Monoclinic LiYCrO4 from first principles

The starting structure is that of LiYSiO4 (P21/c), with Si replaced by Cr.

VASP relaxed the atoms and the lattice in PBE+U, with PBE PAW potentials (Li_sv, O, Cr_pv, Y_sv), a 520 eV cutoff, Gaussian smearing of 0.05 eV, U = 3.7 eV on Cr d and 4×4×2 k-points along the computed cell's own vectors. r2SCAN was run once at that geometry, with no U, from the same starting spins. Its potential for Cr has the 3p shell in the core. The spins are collinear and spin–orbit coupling is left out, so no moment has an orbital part. An atom's moment is the part within a sphere round it, so the atoms' moments needn't add up to the cell's. In a test, such moments on V to Ni lay typically 0.2 to 0.4 μB from measured ordered moments. In a test, a search of spin orders like the one below ended with antiparallel spins for three in four known antiferromagnets, and with parallel ones for seven in eight ferromagnets.

Computing times, on virtual CPUs of a shared Intel Xeon server
Method | k-points | Work | Runs | Total CPU time
PBE+U (VASP) | 4×4×2 | 1 cell of 28 atoms, relaxed | 4 | 4.5 h
r2SCAN (VASP) | 4×4×2 | 1 cell of 28 atoms, fixed geometry | 1 | 1.8 h
A total includes any relaxation, mostly from another method's geometry, and further runs for band edges, spin states, other properties or references, whose cells and meshes can differ.

The PBE+U formation energy is against the pure elements, each relaxed by the same method but with no U on Cr. It includes the fitted corrections of Wang et al. (2021) that the Materials Project uses: −0.687 eV for each O and −1.999 eV for each Cr. In a test on known compounds, such values lay typically 0.05 eV per atom from measured enthalpies, and over 0.18 in one case of ten. It doesn't show whether the crystal is stable against other compounds.

The crystal is monoclinic, P21/c (No. 14), with a = 5.708 Å, b = 6.173 Å, c = 11.248 Å, β = 113.5°. These and the sites are of the conventional cell, and the computed one has 28 atoms.

Element | Site | Position | Spin moment in PBE+U (μB) | Spin moment in r2SCAN (μB)
Li | 4e | 0.9291, 0.3599, 0.0672 | 0.00 | 0.00
O | 4e | 0.2544, 0.8718, 0.2267 | −0.02 | 0.00
O | 4e | 0.1899, 0.1546, 0.4833 | −0.02 | 0.00
O | 4e | 0.2431, 0.3532, 0.2429 | −0.02 | 0.00
O | 4e | 0.7543, 0.0807, 0.0506 | 0.01 | 0.04
Cr | 4e | 0.0848, 0.3434, 0.3533 | 1.98 | 1.86
Y | 4e | 0.4525, 0.1218, 0.1486 | 0.02 | 0.03

Net spin moment of the 28-atom cell: PBE+U gives 8.00 μB, r2SCAN gives 8.00 μB
Formation energy: PBE+U gives −2.810 eV/atom
Volume: PBE+U gives 12.98 Å³ per atom

In PBE+U the state given has parallel spins, and a gap at the computed k-points. Its spins started with sizes of 4 μB on Cr. The crystal was first relaxed from a start with parallel spins, and two other patterns of signs were then tried at that geometry. The first state is the one given. The nearest other had antiparallel spins that cancel, and lay within 1 meV per atom of Cr of it, above or below. So small a difference leaves the true order open. The relaxation kept the symmetry of the atoms and their starting spins. Any distortions of under 0.02 Å were then averaged out.